Relaxed structures: PbAl2TiO6

One point defect at a time was put into PbAl2TiO6: Ti vacancy; H interstitial. The perfect cell has 40 atoms. Its lattice was held, and the atoms relaxed.

A neutral Ti vacancy in PbAl2TiO6 (C2/c), 40-atom cell, relaxed in HSE06:
{"group": "C2", "cell": {"a": 11.65, "b": 11.09, "c": 8.715, "beta": 107.56}, "sites": [["Al", "4c", 0.027, 0.3064, 0.668], ["Al", "4c", 0.0567, 0.8094, 0.1656], ["Al", "4c", 0.2122, 0.4645, 0.5794], ["Al", "4c", 0.2238, 0.9333, 0.0632], ["O", "4c", 0.0085, 0.7936, 0.3497], ["O", "4c", 0.0673, 0.2743, 0.192], ["O", "4c", 0.0914, 0.1552, 0.6879], ["O", "4c", 0.0965, 0.8305, 0.9719], ["O", "4c", 0.1032, 0.3532, 0.5047], ["O", "4c", 0.1272, 0.3939, 0.8208], ["O", "4c", 0.1307, 0.6639, 0.2008], ["O", "4c", 0.1508, 0.6162, 0.6136], ["O", "4c", 0.1672, 0.932, 0.2428], ["O", "4c", 0.2242, 0.0027, 0.5722], ["O", "4c", 0.225, 0.0944, 0.0155], ["O", "4c", 0.2433, 0.4172, 0.1348], ["Pb", "2a", 0, 0.436, 0], ["Pb", "2b", 0, 0.9994, 0.5], ["Pb", "4c", 0.234, 0.2279, 0.1822], ["Ti", "2b", 0, 0.6928, 0.5], ["Ti", "4c", 0.2372, 0.0797, 0.7631]]}

A neutral Ti vacancy in PbAl2TiO6 (C2/c), 40-atom cell, relaxed in PBEsol:
{"group": "C2", "cell": {"a": 11.639, "b": 11.031, "c": 8.738, "beta": 107.53}, "sites": [["Al", "4c", 0.026, 0.3056, 0.6677], ["Al", "4c", 0.055, 0.8096, 0.1665], ["Al", "4c", 0.2124, 0.462, 0.5777], ["Al", "4c", 0.2243, 0.9351, 0.066], ["O", "4c", 0.0029, 0.7956, 0.3473], ["O", "4c", 0.065, 0.2763, 0.1888], ["O", "4c", 0.0904, 0.1536, 0.6902], ["O", "4c", 0.0977, 0.8302, 0.973], ["O", "4c", 0.1042, 0.3486, 0.5047], ["O", "4c", 0.1259, 0.3984, 0.8154], ["O", "4c", 0.1282, 0.6632, 0.2034], ["O", "4c", 0.1495, 0.6134, 0.6059], ["O", "4c", 0.1655, 0.9329, 0.2438], ["O", "4c", 0.223, 0.9972, 0.5752], ["O", "4c", 0.2242, 0.0957, 0.0133], ["O", "4c", 0.2391, 0.4211, 0.1289], ["Pb", "2a", 0, 0.4396, 0], ["Pb", "2b", 0, 0.9974, 0.5], ["Pb", "4c", 0.2368, 0.2298, 0.1853], ["Ti", "2b", 0, 0.6916, 0.5], ["Ti", "4c", 0.2376, 0.0797, 0.7639]]}

A neutral Ti vacancy in PbAl2TiO6 (C2/c), 40-atom cell, relaxed in r2SCAN:
{"group": "C2", "cell": {"a": 11.653, "b": 11.068, "c": 8.719, "beta": 107.48}, "sites": [["Al", "4c", 0.0264, 0.306, 0.668], ["Al", "4c", 0.0553, 0.8099, 0.1663], ["Al", "4c", 0.2125, 0.4624, 0.5768], ["Al", "4c", 0.224, 0.9345, 0.0657], ["O", "4c", 0.0028, 0.7941, 0.3464], ["O", "4c", 0.0662, 0.2761, 0.1903], ["O", "4c", 0.0903, 0.1547, 0.689], ["O", "4c", 0.0971, 0.8312, 0.9731], ["O", "4c", 0.1036, 0.3505, 0.5043], ["O", "4c", 0.1271, 0.3951, 0.8181], ["O", "4c", 0.1294, 0.6647, 0.203], ["O", "4c", 0.1498, 0.6127, 0.6073], ["O", "4c", 0.1665, 0.9319, 0.2449], ["O", "4c", 0.2233, 0.9984, 0.575], ["O", "4c", 0.225, 0.0952, 0.0161], ["O", "4c", 0.2409, 0.4204, 0.1303], ["Pb", "2a", 0, 0.4388, 0], ["Pb", "2b", 0, 0.9979, 0.5], ["Pb", "4c", 0.2367, 0.2302, 0.1856], ["Ti", "2b", 0, 0.6909, 0.5], ["Ti", "4c", 0.2372, 0.0804, 0.7645]]}

A neutral Ti vacancy in PbAl2TiO6 (C2/c), 40-atom cell, relaxed in r2SCAN+rVV10:
{"group": "C2", "cell": {"a": 11.615, "b": 11.01, "c": 8.693, "beta": 107.22}, "sites": [["Al", "4c", 0.0263, 0.3058, 0.6682], ["Al", "4c", 0.0541, 0.8099, 0.1663], ["Al", "4c", 0.2128, 0.4613, 0.5771], ["Al", "4c", 0.224, 0.9352, 0.0668], ["O", "4c", 0.0008, 0.7952, 0.6548], ["O", "4c", 0.0654, 0.2757, 0.1889], ["O", "4c", 0.091, 0.1544, 0.6906], ["O", "4c", 0.0979, 0.8306, 0.974], ["O", "4c", 0.1039, 0.3489, 0.5035], ["O", "4c", 0.127, 0.3979, 0.8148], ["O", "4c", 0.1276, 0.6638, 0.2053], ["O", "4c", 0.1507, 0.6131, 0.6055], ["O", "4c", 0.1649, 0.9326, 0.2454], ["O", "4c", 0.223, 0.9957, 0.5764], ["O", "4c", 0.2256, 0.0964, 0.0163], ["O", "4c", 0.2393, 0.4204, 0.1283], ["Pb", "2a", 0, 0.4403, 0], ["Pb", "2b", 0, 0.9982, 0.5], ["Pb", "4c", 0.2374, 0.2307, 0.1876], ["Ti", "2b", 0, 0.6906, 0.5], ["Ti", "4c", 0.238, 0.0802, 0.7651]]}

A neutral H interstitial in PbAl2TiO6 (C2/c), 40-atom cell, spin-polarized, relaxed in HSE06:
41
Lattice="-1.775 -5.545 -5.5482 -1.775 5.545 -5.5482 8.7146 0 -0.0276" pbc="T T T"
Al 1.633 -0.848 -10.179
O -2.922 -1.021 -9.94
Pb 4.772 1.156 -9.65
O 3.198 -1.087 -9.395
Al -1.245 -0.815 -9.257
O 0.531 -0.442 -8.829
O -1.268 -2.478 -8.569
O 0.109 2.429 -8.196
O -1.752 0.496 -8.126
O 4.652 -3.003 -7.919
Al 0.156 0.767 -7.524
O 4.537 1.046 -7.15
Ti -1.213 -3.371 -6.993
Ti 3.157 2.246 -6.993
Pb 3.41 -1.149 -6.812
O 1.853 0.986 -6.842
Al 6.233 0.729 -6.478
H 0.38 4.809 -6.055
O -0.661 0.378 -5.957
O 3.64 -5.156 -5.864
O 1.994 -3.056 -5.712
O 1.096 5.144 -5.474
O -1.086 -2.532 -5.406
O 5.722 -0.636 -5.406
O 6.221 2.201 -5.441
O 3.113 3.122 -5.406
Al -1.133 -0.846 -4.745
O 3.244 -0.906 -4.358
Ti 1.942 -2.181 -4.157
Pb 1.857 1.191 -4.172
O 0.552 -1.002 -3.999
Ti 6.341 3.255 -4.036
Al 4.977 -0.727 -3.719
O 6.776 -0.351 -3.205
O 4.941 -2.378 -2.966
O 4.539 0.609 -2.578
Al 6.321 0.806 -1.873
O 2.043 1.208 -1.767
Pb 0.008 -1.551 -1.671
O 8.023 0.872 -1.147
Al 3.695 0.898 -1.003

A neutral H interstitial in PbAl2TiO6 (C2/c), 40-atom cell, spin-polarized, relaxed in PBEsol:
41
Lattice="-1.7749 -5.5153 -5.5421 -1.7749 5.5153 -5.5421 8.7378 0 -0.035" pbc="T T T"
Al 1.653 -0.843 -10.162
O -2.919 -0.991 -9.976
Pb 4.78 1.18 -9.651
O 3.226 -1.063 -9.365
Al -1.24 -0.807 -9.272
O 0.539 -0.445 -8.816
O -1.741 0.505 -8.126
O 0.136 2.448 -8.145
O 4.717 -2.967 -7.888
Al 0.16 0.766 -7.507
O 4.551 1.015 -7.161
Ti -1.222 -3.361 -7.002
Ti 3.173 2.222 -6.992
Pb 3.404 -1.157 -6.815
O 1.867 0.953 -6.821
Al 6.251 0.724 -6.487
H 0.396 4.743 -6.085
O -0.661 0.398 -5.934
O 3.655 -5.109 -5.849
O 1.973 -3.031 -5.708
O 6.222 2.212 -5.458
O 1.127 5.079 -5.49
O -1.071 -2.526 -5.406
O 5.748 -0.642 -5.403
O 3.15 3.086 -5.392
Al -1.133 -0.842 -4.729
O 3.251 -0.881 -4.36
Pb 1.846 1.202 -4.196
Ti 1.949 -2.158 -4.141
O 0.554 -0.978 -3.978
Ti 6.378 3.249 -4.03
Al 4.987 -0.718 -3.725
O 6.797 -0.373 -3.184
O 0.494 3.031 -3.061
O 4.941 -2.383 -2.987
O 4.562 0.636 -2.588
Al 6.343 0.805 -1.861
O 2.028 1.162 -1.773
Pb 0.006 -1.53 -1.645
O 8.053 0.831 -1.135
Al 3.698 0.892 -1.013

A neutral H interstitial in PbAl2TiO6 (C2/c), 40-atom cell, spin-polarized, relaxed in r2SCAN:
41
Lattice="-1.7717 -5.534 -5.5505 -1.7717 5.534 -5.5505 8.7192 0 -0.0342" pbc="T T T"
Al 1.643 -0.869 -10.18
O -2.935 -0.957 -9.973
Pb 4.653 1.143 -9.735
O 3.206 -1.128 -9.391
Al -1.252 -0.778 -9.287
O 0.536 -0.457 -8.84
O -1.323 -2.452 -8.614
O 0.16 2.419 -8.165
O -1.722 0.512 -8.122
O 4.71 -3.001 -7.874
Al 0.168 0.744 -7.526
O 4.568 1.071 -7.174
Ti -1.223 -3.349 -7.023
Ti 3.163 2.243 -7.017
O 1.877 0.943 -6.851
Pb 3.429 -1.148 -6.802
Al 6.251 0.726 -6.494
H 0.409 4.784 -6.098
O -0.636 0.352 -5.947
O 3.672 -5.151 -5.85
O 2.017 -3.044 -5.696
O 1.109 5.146 -5.497
O -1.112 -2.55 -5.402
O 5.721 -0.637 -5.424
O 6.269 2.172 -5.411
O 3.099 3.097 -5.409
Al -1.136 -0.865 -4.736
O 3.233 -0.841 -4.361
Pb 1.774 1.198 -4.237
Ti 1.969 -2.171 -4.127
O 0.536 -1.037 -3.974
Ti 6.393 3.239 -4.008
Al 4.97 -0.698 -3.733
O 6.773 -0.357 -3.217
O 4.908 -2.358 -2.997
O 4.561 0.628 -2.568
Al 6.334 0.786 -1.869
O 2.055 1.253 -1.791
Pb 0.04 -1.531 -1.612
O 8.053 0.822 -1.161
Al 3.699 0.916 -1.009
